Crystal record: CaNiHg (Pnma)

The starting structure is that of CaAuIn (Pnma), with Au replaced by Ni, and In replaced by Hg.

Method
VASP relaxed the atoms and the lattice in PBE, with PBE PAW potentials (Ca_pv, Ni_pv, Hg), a 520 eV cutoff, Gaussian smearing of 0.1 eV and 4×6×3 k-points along the computed cell's own vectors. The spins are collinear and spin–orbit coupling is left out, so no moment has an orbital part. An atom's moment is the part within a sphere round it, so the atoms' moments needn't add up to the cell's.

Computing times, on virtual CPUs of a shared Intel Xeon server
Method | k-points | Work | Runs | Total CPU time
PBE (VASP) | 4×6×3 | 1 cell of 12 atoms, relaxed | 9 | 9.9 h
A total includes any relaxation, mostly from another method's geometry, and further runs for band edges, spin states, other properties or references, whose cells and meshes can differ.

The PBE formation energy is against the pure elements, each relaxed by the same method, and has no fitted corrections. In a test on known compounds, such values lay typically 0.05 eV per atom from measured enthalpies, and over 0.18 in one case of ten. It doesn't show whether the crystal is stable against other compounds.

Results
Property | Method and value
Net spin moment of the 12-atom cell | PBE gives 0.00 μB
Formation energy | PBE gives −0.253 eV/atom
Volume | PBE gives 20.98 Å³ per atom

In PBE the state given has no atom with a moment of 0.1 μB or more, and no gap or one of under 0.1 eV. Its spins started with sizes of 1.5 μB on Ni. The crystal was first relaxed from a start with parallel spins, and two other patterns of signs were then tried at that geometry. Both ended with much the same moments as the first. An order that wasn't tried may lie lower. The relaxation kept the symmetry of the atoms and their starting spins. Any distortions of under 0.02 Å were then averaged out.

Structure
The crystal is orthorhombic, Pnma (No. 62), with a = 7.227 Å, b = 4.239 Å, c = 8.216 Å. These and the sites are of the conventional cell, and the computed one has 12 atoms.

Element | Site | Position | Spin moment in PBE (μB)
Ca | 4c | 0.0199, 1/4, 0.6862 | 0.00
Ni | 4c | 0.2794, 1/4, 0.3792 | 0.00
Hg | 4c | 0.1662, 1/4, 0.0717 | 0.00